Computed properties of La3Bi2Te (P-3m1)

The starting structure is a calculated one from the Open Quantum Materials Database.

Method
The geometry is from r2SCAN (our DFT code, 500 eV cutoff) under symmetry constraints. Single-point runs followed with the hybrid HSE06 (our DFT code). Values from PBEsol (our DFT code) and the machine-learned potential MACE-MPA-0 follow a separate relaxation.

Computing times, on virtual CPUs of a shared AMD EPYC server
Method | k-points | One run
r2SCAN (our DFT code) | 9×9×3 | 36 s on 1 CPU
r2SCAN (VASP) | 9×9×3 | not given
PBEsol (our DFT code) | 9×9×3 | 27 s on 1 CPU
MS0 (VASP) | 9×9×3 | not given
r2SCAN+rVV10 (our DFT code) | 9×9×3 | 28 s on 1 CPU
HSE06 (our DFT code) | 9×9×3 | 59 s on 6 CPUs
MACE-MPA-0 | n/a | under 1 s on 1 CPU
One run is the wall time to compute the 6-atom cell from scratch, at fixed geometry with those k-points, plus any analysis of its bands, orbitals and charges, which differs between methods.

HSE06 tends to make a metal's bands too wide and its moments too large, so a GGA is often nearer to measurement. The density of states is a broadened average over interpolated bands, and can be 20% or more from the value at the Fermi level itself.

Structure
Trigonal, P-3m1 (No. 164), with a = 4.676 Å, c = 11.429 Å
Te 1b (0, 0, 1/2)
La 1a (0, 0, 0), 2d (2/3, 1/3, 0.3320)
Bi 2d (1/3, 2/3, 0.1688)

Properties
Property | Method and value
Formation energy (eV/atom) | r2SCAN gives −1.508, PBEsol gives −1.258, MACE-MPA-0 gives −1.277
Volume per atom (Å³) | r2SCAN gives 36.06, PBEsol gives 34.41, MACE-MPA-0 gives 36.21
Bulk modulus (GPa) | PBEsol gives 56, MACE-MPA-0 gives 48
Density of states at E_F (states/eV per atom) | r2SCAN gives 0.40, HSE06 gives 0.33, PBEsol gives 0.41
Shear modulus (GPa) | PBEsol gives 29, MACE-MPA-0 gives 26
Debye temperature from elasticity (K) | PBEsol gives 198, MACE-MPA-0 gives 188
Highest phonon at Γ (cm⁻¹) | PBEsol gives 140, MACE-MPA-0 gives 124

It has no band gap in r2SCAN. It has none in HSE06 either.

Stability
At 0 K, PBEsol finds no imaginary vibration at the zone centre.